Relaxed structures: Au4HfS4

In Au4HfS4, every Au atom was replaced by Cu or Ag. Each began in the structure of Au4HfS4, and the atoms and the lattice relaxed within its symmetry.

Ag4HfS4 (I-42m), held on the lattice of Au4HfS4, relaxed in PBE (VASP):
{"group": "I-42m", "cell": {"a": 5.979, "c": 11.712}, "sites": [["Ag", "4c", 0, 0.5, 0], ["Ag", "4e", 0, 0, 0.2679], ["Hf", "2a", 0, 0, 0], ["S", "8i", 0.2321, 0.2321, 0.8775]]}
